Computed properties of Y2GaC (R-3m)

Y2GaC was derived from Y2SnC (R-3m) by replacing Sn by Ga.

r2SCAN: meta-GGA DFT (our DFT code), gave the structure
HSE06: hybrid DFT (our DFT code), relaxed for itself
PBEsol: plane-wave DFT (our DFT code), relaxed for itself
PET-OMat-S: machine-learned potential, relaxed for itself

Computing times, on virtual CPUs of a shared AMD EPYC server
Method | k-points | One run
r2SCAN (our DFT code) | 11×11×11 | 49 s on 1 CPU
r2SCAN (GPAW) | 11×11×11 | not given
PBEsol (our DFT code) | 11×11×11 | 27 s on 1 CPU
rMS-RPBEl (VASP) | 11×11×11 | not given
r2SCAN+SOC (our DFT code) | 11×11×11 | 93 s on 1 CPU
HSE06 (our DFT code) | 9×9×9 | 32 s on 6 CPUs
PET-OMat-S | n/a | under 1 s on 1 CPU
One run is the wall time to compute the 4-atom cell from scratch, at fixed geometry with those k-points, plus any analysis of its bands, orbitals and charges, which differs between methods.

A machine-learned potential finds that this structure, once disturbed, distorts and gains at least 22 meV per atom. The formation energy's elemental references include diamond-cubic C. HSE06 tends to make a metal's bands too wide and its moments too large, so a GGA is often nearer to measurement. The density of states is a broadened average over interpolated bands, and can be 20% or more from the value at the Fermi level itself.

The crystal is trigonal (R-3m). Its primitive cell in JSON:
{"lattice_angstrom": [[-3.5942, 0.0, 0.0], [1.7971, -3.1127, 0.0], [1.7971, 1.0376, 7.6062]], "species": ["C", "Y", "Y", "Ga"], "fractional": [[0.0, 0.5, 0.5], [0.4528, 0.2264, 0.6792], [0.5472, 0.7736, 0.3208], [0.0, 0.0, 0.0]]}

At 0 K, PBEsol finds no imaginary vibration at the zone centre.

Property | r2SCAN | HSE06 | PBEsol | PET-OMat-S
Formation energy (eV/atom) | −0.511 | −0.473 | −0.401 | −0.418
Volume per atom (Å³) | 21.27 | 21.46 | 20.50 | 21.38
Bulk modulus (GPa) | n/a | n/a | 70 | 65
Density of states at E_F (states/eV per atom) | 0.75 | 0.47 | 0.89 | n/a
Shear modulus (GPa) | n/a | n/a | 36 | 40
Debye temperature from elasticity (K) | n/a | n/a | 316 | 337
Highest phonon at Γ (cm⁻¹) | n/a | n/a | 432 | 402

It has no band gap in r2SCAN, and the states at the Fermi level are mainly Ga p and Y d. It has none in HSE06 either.